Crystal record: Eu2RhHg2Ge5 (Ibam)

The starting structure is that of Nd2Rh3Ge5 (C2/c), with Nd replaced by Eu, and the Rh on one of its sites replaced by Hg.

Method
VASP relaxed the atoms and the lattice in PBE+U, with PBE PAW potentials (Ge_d, Rh_pv, Eu, Hg), a 520 eV cutoff, Gaussian smearing of 0.1 eV, U = 6 eV on Eu f and 5×5×5 k-points along the computed cell's own vectors. The spins are collinear and spin–orbit coupling is left out, so no moment has an orbital part. An atom's moment is the part within a sphere round it, so the atoms' moments needn't add up to the cell's. In a test, a search of spin orders like the one below ended with antiparallel spins for three in four known antiferromagnets, and with parallel ones for seven in eight ferromagnets.

Computing times, on virtual CPUs of a shared server
Method | k-points | Work | Runs | Total CPU time
PBE+U (VASP) | 5×5×5 | 1 cell of 20 atoms, relaxed | 5 | 29 h
A total includes any relaxation, mostly from another method's geometry, and further runs for band edges, spin states, other properties or references, whose cells and meshes can differ.

The PBE+U formation energy is against the pure elements, each relaxed by the same method, and has no fitted corrections. In a test on known compounds, such values lay typically 0.05 eV per atom from measured enthalpies, and over 0.18 in one case of ten. It doesn't show whether the crystal is stable against other compounds.

Structure
The crystal is orthorhombic, Ibam (No. 72), with a = 10.916 Å, b = 12.810 Å, c = 6.516 Å. These and the sites are of the conventional cell, and the computed one has 20 atoms.

Element | Site | Position | Spin moment in PBE+U (μB)
Ge | 8j | 0.1310, 0.0979, 0 | −0.01
Ge | 8g | 0, 0.2152, 1/4 | −0.01
Ge | 4b | 0, 1/2, 1/4 | −0.01
Rh | 4a | 0, 0, 1/4 | 0.01
Eu | 8j | 0.2346, 0.3743, 0 | 6.74
Hg | 8j | 0.3725, 0.1411, 0 | 0.00

Results
Net spin moment of the 20-atom cell: PBE+U gives 28.39 μB
Formation energy: PBE+U gives −0.346 eV/atom
Volume: PBE+U gives 22.78 Å³ per atom

In PBE+U the state given has parallel spins, and no gap or one of under 0.1 eV. Its spins started with sizes of 7 μB on Eu. The crystal was first relaxed from a start with parallel spins, and two other patterns of signs were then tried at that geometry. The first state is the one given. The nearest other had antiparallel spins that cancel, and lay within 1 meV per atom of Eu of it, above or below. So small a difference leaves the true order open. The relaxation kept the symmetry of the atoms and their starting spins. Any distortions of under 0.02 Å were then averaged out. The crystal started in the space group C2/c and ended in Ibam.